Relaxed structures: Cu2ZnSiSe2Te2

The amount of In in Cu2ZnSiSe2Te2 was varied, by putting it in place of one Zn atom in cells of 48 and 32 atoms. In each cell the atoms and the lattice relaxed.

In substituting for Zn in Cu2ZnSiSe2Te2 (C2), 16.7% In, relaxed in r2SCAN (doubtful: the k-mesh, or the interpolation on it, may be too coarse):
48
Lattice="3.8464 -8.7308 5.1879 -3.8464 -8.7308 -5.1879 5.0675 0 -10.4257" pbc="T T T"
Se 1.808 -7.328 -13.597
Cu 2.582 -11.648 -11.862
Cu 2.574 -5.818 -11.857
Te 0.685 -10.112 -11.103
Te 3.074 -13.062 -9.789
Te 3.07 -7.18 -9.748
Cu 1.168 -8.718 -9.025
Se 5.694 -4.361 -8.469
Se 5.677 -10.223 -8.447
Se -0.689 -7.309 -8.415
Si 3.831 -11.548 -7.891
Si 3.828 -5.623 -7.869
Si 3.777 -17.317 -7.814
Se 1.894 -10.336 -7.38
Se 1.943 -4.408 -7.21
Cu 6.459 -8.762 -6.693
Cu 0.05 -5.812 -6.674
Cu 0.026 -11.678 -6.634
Te 4.68 -7.082 -5.955
Te 4.53 -13.009 -5.914
Te -1.818 -10.088 -5.869
Zn 2.534 -14.636 -5.213
In 2.534 -8.837 -5.213
Zn 2.534 -2.995 -5.213
Te 6.885 -10.088 -4.556
Te 0.538 -13.009 -4.512
Te 0.387 -7.082 -4.471
Cu 5.042 -11.678 -3.791
Cu 5.017 -5.812 -3.752
Cu -1.392 -8.762 -3.732
Se 3.125 -4.408 -3.215
Se 3.173 -10.336 -3.046
Si 1.29 -17.317 -2.611
Si 1.239 -5.623 -2.556
Si 1.237 -11.548 -2.535
Se -0.609 -10.223 -1.979
Se 5.757 -7.309 -2.011
Se -0.626 -4.361 -1.957
Cu 3.899 -8.718 -1.401
Te 1.998 -7.18 -0.677
Te 1.993 -13.062 -0.637
Zn 0 -14.701 0
Zn 0 -8.808 0
Zn 0 -2.941 0
Te 4.382 -10.112 0.677
Cu 2.486 -11.648 1.436
Cu 2.494 -5.818 1.432
Se 3.259 -7.328 3.172

In substituting for Zn in Cu2ZnSiSe2Te2 (C2), 16.7% In, relaxed in PBEsol (doubtful: the k-mesh, or the interpolation on it, may be too coarse):
48
Lattice="3.7992 -8.6769 5.1484 -3.7992 -8.6769 -5.1484 5.0388 0 -10.3713" pbc="T T T"
Se 1.844 -7.273 -13.518
Cu 2.58 -11.58 -11.794
Cu 2.575 -5.786 -11.794
Te 0.71 -10.057 -11.023
Te 3.053 -12.985 -9.741
Te 3.049 -7.143 -9.707
Cu 1.176 -8.669 -8.965
Se 5.667 -10.15 -8.407
Se -0.642 -7.256 -8.365
Se 5.682 -4.327 -8.424
Si 3.757 -17.207 -7.772
Si 3.814 -11.472 -7.843
Si 3.804 -5.587 -7.829
Se 1.867 -10.259 -7.329
Se 1.913 -4.371 -7.168
Cu 6.412 -8.714 -6.665
Cu 0.039 -11.606 -6.595
Cu 0.064 -5.778 -6.64
Te 4.509 -12.939 -5.872
Te 4.666 -7.042 -5.913
Te -1.783 -10.034 -5.821
Zn 2.519 -14.55 -5.186
In 2.519 -8.769 -5.186
Zn 2.519 -2.98 -5.186
Te 6.821 -10.034 -4.551
Te 0.529 -12.939 -4.499
Te 0.373 -7.042 -4.458
Cu 4.999 -11.606 -3.776
Cu -1.373 -8.714 -3.706
Cu 4.975 -5.778 -3.731
Se 3.126 -4.371 -3.203
Se 3.172 -10.259 -3.042
Si 1.281 -17.207 -2.599
Si 1.225 -11.472 -2.528
Si 1.235 -5.587 -2.542
Se -0.628 -10.15 -1.964
Se 5.68 -7.256 -2.007
Se -0.643 -4.327 -1.947
Cu 3.863 -8.669 -1.406
Te 1.989 -7.143 -0.665
Te 1.986 -12.985 -0.63
Zn 0 -14.612 0
Zn 0 -8.758 0
Zn 0 -2.931 0
Te 4.328 -10.057 0.652
Cu 2.459 -11.58 1.423
Cu 2.464 -5.786 1.423
Se 3.195 -7.273 3.147

In substituting for Zn in Cu2ZnSiSe2Te2 (C2), 16.7% In, relaxed in HSE06:
48
Lattice="3.8629 -8.7698 5.2198 -3.8629 -8.7698 -5.2198 5.0817 0 -10.4842" pbc="T T T"
Se 1.782 -7.384 -13.668
Cu 2.587 -11.707 -11.931
Cu 2.579 -5.842 -11.928
Te 0.678 -10.141 -11.183
Te 3.091 -13.124 -9.835
Te 3.087 -7.188 -9.781
Cu 1.171 -8.751 -9.078
Se 5.659 -10.289 -8.5
Se -0.724 -7.353 -8.466
Se 5.684 -4.379 -8.528
Si 3.831 -11.614 -7.953
Si 3.785 -17.403 -7.855
Si 3.853 -5.648 -7.912
Se 1.928 -10.409 -7.447
Se 1.983 -4.44 -7.256
Cu 0.029 -11.736 -6.674
Cu 6.472 -8.808 -6.743
Cu 0.057 -5.84 -6.72
Te 4.535 -13.047 -5.976
Te 4.699 -7.081 -6.02
Te -1.82 -10.107 -5.925
Zn 2.541 -14.69 -5.242
In 2.541 -8.878 -5.242
Zn 2.541 -3.004 -5.242
Te 6.902 -10.107 -4.56
Te 0.547 -13.047 -4.508
Te 0.383 -7.081 -4.464
Cu 5.052 -11.736 -3.81
Cu 5.024 -5.84 -3.765
Cu -1.391 -8.808 -3.741
Se 3.098 -4.44 -3.229
Se 3.154 -10.409 -3.038
Si 1.297 -17.403 -2.629
Si 1.229 -5.648 -2.572
Si 1.251 -11.614 -2.532
Se -0.577 -10.289 -1.985
Se 5.806 -7.353 -2.018
Se -0.603 -4.379 -1.956
Cu 3.911 -8.751 -1.407
Te 1.994 -7.188 -0.703
Te 1.991 -13.124 -0.65
Zn 0 -14.787 0
Zn 0 -8.84 0
Zn 0 -2.925 0
Te 4.404 -10.141 0.698
Cu 2.494 -11.707 1.447
Cu 2.503 -5.842 1.443
Se 3.299 -7.384 3.183

In substituting for Zn in Cu2ZnSiSe2Te2 (C2), 25% In, spin-polarized, relaxed in r2SCAN:
32
Lattice="2.5394 5.8505 -5.2479 -2.5394 5.8505 5.2479 12.7241 0 -0.0819" pbc="T T T"
Cu 4.986 5.818 -3.803
Se 3.112 7.257 -3.251
Se 9.574 4.25 -3.094
Si 13.964 5.997 -2.728
Si 7.634 3.062 -2.626
Se 12.115 7.287 -2.086
Se 5.775 4.362 -2.034
Cu 3.874 2.96 -1.519
Cu 3.846 8.724 -1.477
Cu 10.267 5.88 -1.439
Te 8.493 1.628 -0.729
Te 1.983 4.489 -0.73
Te 8.347 7.412 -0.745
Te 2.018 10.317 -0.682
Zn 0 2.842 0
Zn 6.362 5.773 -0.041
Zn 0 8.693 0
In 6.362 11.542 -0.041
Te 4.231 1.628 0.647
Te 10.742 4.489 0.648
Te 10.706 10.317 0.6
Te 4.377 7.412 0.664
Cu 8.85 2.96 1.437
Cu 2.457 5.88 1.357
Cu 8.878 8.724 1.395
Se 6.95 4.362 1.953
Se 0.609 7.287 2.004
Si 5.091 3.062 2.544
Si -1.24 5.997 2.646
Se 3.15 4.25 3.012
Se 9.612 7.257 3.169
Cu 7.738 5.818 3.721

In substituting for Zn in Cu2ZnSiSe2Te2 (C2), 25% In, spin-polarized, relaxed in PBEsol:
32
Lattice="2.5255 5.8144 -5.2199 -2.5255 5.8144 5.2199 12.5997 0 -0.108" pbc="T T T"
Cu 4.942 5.776 -3.786
Se 3.114 7.22 -3.236
Se 9.513 4.237 -3.106
Si 13.834 5.961 -2.736
Si 7.56 3.047 -2.634
Se 11.977 7.251 -2.095
Se 5.696 4.344 -2.033
Cu 3.839 2.938 -1.522
Cu 10.172 5.838 -1.46
Cu 3.811 8.669 -1.477
Te 8.435 1.619 -0.735
Te 1.973 4.45 -0.713
Te 8.279 7.356 -0.743
Te 2.007 10.247 -0.672
Zn 6.3 5.733 -0.054
In 6.3 11.491 -0.054
Zn 0 2.815 0
Zn 0 8.637 0
Te 4.164 1.619 0.627
Te 10.627 4.45 0.605
Te 4.321 7.356 0.635
Te 10.593 10.247 0.564
Cu 8.76 2.938 1.414
Cu 2.428 5.838 1.352
Cu 8.789 8.669 1.369
Se 6.904 4.344 1.925
Se 0.622 7.251 1.987
Si 5.039 3.047 2.526
Si -1.234 5.961 2.628
Se 3.087 4.237 2.998
Se 9.486 7.22 3.128
Cu 7.658 5.776 3.678
